Relaxed structures: MoSe2

Sheets with different numbers of (0001) layers were taken from layered MoSe2, stacked as in the bulk. Each sheet stands free in vacuum, and its atoms and in-plane lattice relaxed.

A sheet of MoSe2 (R3m), 5 layers, relaxed in PBE+D3(BJ) (GPAW):
15
Lattice="3.2803 0 0 -1.6401 2.8408 0 0 0 41.6548" pbc="T T F"
Se 1.64 0.947 6.476
Mo 0 1.894 8.152
Se 1.64 0.947 9.823
Se 0 0 12.821
Mo 1.64 0.947 14.494
Se 0 0 16.165
Se 0 1.894 19.156
Mo 0 0 20.829
Se 0 1.894 22.499
Se 1.64 0.947 25.49
Mo 0 1.894 27.163
Se 1.64 0.947 28.833
Se 0 0 31.832
Mo 1.64 0.947 33.505
Se 0 0 35.18
